Relaxed structures: PdTiMoS6

Sheets with different numbers of layers were taken from layered PdTiMoS6, stacked as in the bulk. Each sheet stands free in vacuum, and its atoms and in-plane lattice relaxed.

A sheet of PdTiMoS6 (Cm), 1 layer, relaxed in PBE+D3(BJ):
9
Lattice="9.079 -0.0006 0 -0.5393 3.0833 0 0 0 16.5837" pbc="T T F"
S 1.424 0.249 6.453
S 6.62 2.747 6.943
S 4.318 0.755 7.025
Ti 2.364 2.002 7.862
Pd 8.511 3.078 8.272
Mo 6.199 1.084 8.663
S 4.296 2.34 9.527
S 1.892 0.331 9.569
S 7.074 2.826 10.104

A sheet of PdTiMoS6 (Cm), 1 layer, relaxed in r2SCAN+rVV10:
9
Lattice="9.1506 -0.0072 0 -0.5458 3.1202 0 0 0 16.5837" pbc="T T F"
S 1.441 0.252 6.481
S 4.346 0.76 7.03
S 6.673 2.775 6.967
Ti 2.39 2.026 7.85
Pd 8.571 3.107 8.274
Mo 6.237 1.091 8.675
S 1.894 0.331 9.543
S 4.35 2.369 9.515
S 7.123 2.854 10.082

A sheet of PdTiMoS6 (Cm), 2 layers, relaxed in PBE+D3(BJ):
18
Lattice="9.1047 -0.0021 0 -0.5414 3.0948 0 0 0 22.1584" pbc="T T F"
S 1.413 0.247 6.455
S 6.633 2.755 6.922
S 4.305 0.753 7.02
Ti 2.355 2.007 7.852
Pd 8.519 3.085 8.268
Mo 6.199 1.084 8.636
S 1.883 0.329 9.546
S 4.316 2.35 9.502
S 7.059 2.83 10.069
S 0.05 1.604 12.073
S 5.795 1.014 12.553
S 2.966 2.114 12.602
Ti 1.545 0.27 13.435
Pd 7.691 1.345 13.869
Mo 4.828 2.439 14.263
S 3.462 0.606 15.108
S 0.524 1.686 15.139
S 6.246 1.093 15.696

A sheet of PdTiMoS6 (Cm), 2 layers, relaxed in r2SCAN+rVV10:
18
Lattice="9.1748 -0.0061 0 -0.5469 3.1264 0 0 0 22.1584" pbc="T T F"
S 1.431 0.25 6.398
S 4.339 0.759 6.938
S 6.687 2.781 6.866
Ti 2.388 2.029 7.757
Pd 8.583 3.112 8.189
Mo 6.24 1.092 8.567
S 1.891 0.331 9.443
S 4.364 2.374 9.421
S 7.112 2.855 9.975
S 0.054 1.621 12.168
S 5.84 1.022 12.647
S 2.971 2.131 12.689
Ti 1.559 0.273 13.518
Pd 7.745 1.355 13.945
Mo 4.851 2.46 14.349
S 3.507 0.614 15.185
S 0.507 1.7 15.203
S 6.289 1.1 15.75

A sheet of PdTiMoS6 (Cm), 3 layers, relaxed in PBE+D3(BJ):
27
Lattice="9.112 -0.002 0 -0.5418 3.097 0 0 0 27.733" pbc="T T F"
S 1.415 0.247 6.455
S 6.637 2.757 6.917
S 4.305 0.753 7.016
Ti 2.356 2.008 7.85
Pd 8.524 3.087 8.265
Mo 6.202 1.085 8.63
S 1.88 0.329 9.544
S 4.318 2.351 9.499
S 7.061 2.831 10.063
S 0.034 1.602 12.07
S 5.788 1.013 12.531
S 2.944 2.111 12.589
Ti 1.532 0.268 13.426
Pd 7.681 1.344 13.862
Mo 4.813 2.438 14.235
S 3.466 0.606 15.092
S 0.509 1.685 15.118
S 6.22 1.088 15.663
S 7.772 2.955 17.652
S 4.406 2.367 18.134
S 2.117 0.37 18.182
Ti 0.154 1.623 19.013
Pd 6.305 2.699 19.446
Mo 3.98 0.696 19.842
S 2.073 1.959 20.688
S 8.243 3.038 20.716
S 4.859 2.446 21.274

A sheet of PdTiMoS6 (Cm), 3 layers, relaxed in r2SCAN+rVV10:
27
Lattice="9.1832 -0.0058 0 -0.5473 3.1286 0 0 0 27.733" pbc="T T F"
S 1.432 0.251 6.315
S 6.692 2.783 6.779
S 4.341 0.759 6.854
Ti 2.39 2.03 7.674
Pd 8.589 3.115 8.104
Mo 6.244 1.092 8.48
S 4.369 2.376 9.336
S 1.889 0.33 9.359
S 7.115 2.857 9.887
S 0.04 1.619 12.081
S 5.839 1.021 12.547
S 2.957 2.129 12.593
Ti 1.552 0.272 13.424
Pd 7.741 1.354 13.859
Mo 4.842 2.459 14.244
S 3.51 0.614 15.094
S 0.501 1.7 15.105
S 6.269 1.097 15.643
S 7.834 2.982 17.828
S 4.44 2.389 18.308
S 2.114 0.37 18.35
Ti 0.155 1.639 19.179
Pd 6.347 2.722 19.603
Mo 3.996 0.699 20.01
S 2.106 1.981 20.846
S 8.284 3.061 20.862
S 4.89 2.468 21.407
